Relaxed structures: Nb4V2C3N3

Films of Nb4V2C3N3 with (100) faces were cut to different thicknesses. Each has the bulk's composition, and bare surfaces. Indices refer to the conventional cell of the ordered crystal (C2/m). The in-plane lattice was held at the bulk's, and all atoms relaxed.

The (100) surface of Nb4V2C3N3 (C2/m), 4.6 Å film, relaxed in PBEsol (Quantum ESPRESSO):
12
Lattice="3.0743 0 0 0 8.6597 0 0 0 16.3526" pbc="T T F"
N 0 4.154 6.615
C 0 0.067 6.653
Nb 0 6.626 6.755
V 0 2.038 6.97
Nb 1.537 4.261 7.964
N 1.537 2.136 8.176
C 1.537 6.465 8.176
Nb 1.537 0.01 8.389
V 0 2.234 9.383
Nb 0 6.305 9.598
N 0 0.117 9.738
C 0 4.204 9.7

The (100) surface of Nb4V2C3N3 (C2/m), 9.1 Å film, relaxed in PBEsol (Quantum ESPRESSO):
24
Lattice="3.0743 0 0 0 8.6597 0 0 0 20.9215" pbc="T T F"
C 0 0.069 6.655
N 0 4.085 6.675
Nb 0 6.607 6.709
V 0 2.035 7.07
Nb 1.537 4.257 8.011
C 1.537 6.461 8.073
N 1.537 2.111 8.221
Nb 1.537 8.649 8.18
V 0 2.238 9.676
C 0 4.251 9.681
Nb 0 6.424 9.655
N 0 8.655 9.865
N 1.537 2.081 11.056
C 1.537 6.486 11.241
V 1.537 8.498 11.246
Nb 1.537 4.312 11.266
Nb 0 2.087 12.742
N 0 8.625 12.7
C 0 4.275 12.849
Nb 0 6.48 12.91
V 1.537 0.042 13.851
Nb 1.537 4.13 14.213
N 1.537 6.652 14.247
C 1.537 2.008 14.267

The (100) surface of Nb4V2C3N3 (C2/m), 13.7 Å film, relaxed in PBEsol (Quantum ESPRESSO):
36
Lattice="3.0743 0 0 0 8.6597 0 0 0 25.4904" pbc="T T F"
C 0 0.074 6.661
N 0 4.053 6.662
Nb 0 6.64 6.702
V 0 2.021 7.075
Nb 1.537 4.266 7.986
C 1.537 6.465 8.072
N 1.537 2.12 8.226
Nb 1.537 8.654 8.224
C 0 4.244 9.646
V 0 2.21 9.666
Nb 0 6.429 9.664
N 0 0.021 9.882
N 1.537 2.075 11.09
Nb 1.537 4.311 11.225
C 1.537 6.486 11.226
V 1.537 8.498 11.319
Nb 0 2.05 12.72
C 0 4.271 12.745
N 0 8.601 12.745
Nb 0 6.493 12.771
V 1.537 0.045 14.172
C 1.537 2.056 14.264
Nb 1.537 4.231 14.265
N 1.537 6.467 14.4
N 0 8.521 15.608
Nb 0 2.113 15.826
C 0 4.299 15.845
V 0 6.333 15.824
N 1.537 6.423 17.264
Nb 1.537 8.549 17.266
C 1.537 2.077 17.418
Nb 1.537 4.277 17.504
V 0 6.521 18.415
Nb 0 1.902 18.788
N 0 4.49 18.828
C 0 8.468 18.829
